Relaxed structures: NiSi2

One point defect at a time was put into NiSi2: Ni-on-Si antisite; Si interstitial. The perfect cell has 24 atoms. Its lattice was held, and the atoms relaxed.

A neutral Ni-on-Si antisite in NiSi2 (Fm-3m), 24-atom cell, relaxed in PBEsol (VASP):
{"group": "F-43m", "cell": {"a": 10.781}, "sites": [["Ni", "4a", 0, 0, 0], ["Ni", "16e", 0.1249, 0.1249, 0.6249], ["Ni", "16e", 0.1302, 0.1302, 0.1302], ["Si", "4b", 0, 0, 0.5], ["Si", "4c", 0.25, 0.25, 0.25], ["Si", "4d", 0.25, 0.25, 0.75], ["Si", "24f", 0, 0, 0.2388], ["Si", "24g", 0.0001, 0.25, 0.25]]}

A neutral Si interstitial in NiSi2 (Fm-3m), 24-atom cell, relaxed in PBEsol (VASP):
{"group": "R3m", "cell": {"a": 7.623, "c": 18.672}, "sites": [["Ni", "3a", 0, 0, 0.0086], ["Ni", "3a", 0, 0, 0.509], ["Ni", "9b", 0.0054, 0.5027, 0.4978], ["Ni", "9b", 0.0123, 0.5061, 0.9966], ["Si", "3a", 0, 0, 0.1294], ["Si", "3a", 0, 0, 0.3748], ["Si", "3a", 0, 0, 0.6321], ["Si", "3a", 0, 0, 0.7716], ["Si", "3a", 0, 0, 0.8929], ["Si", "9b", 0.0056, 0.5028, 0.8745], ["Si", "9b", 0.0287, 0.5143, 0.124], ["Si", "9b", 0.1667, 0.3335, 0.9573], ["Si", "9b", 0.167, 0.334, 0.7052]]}
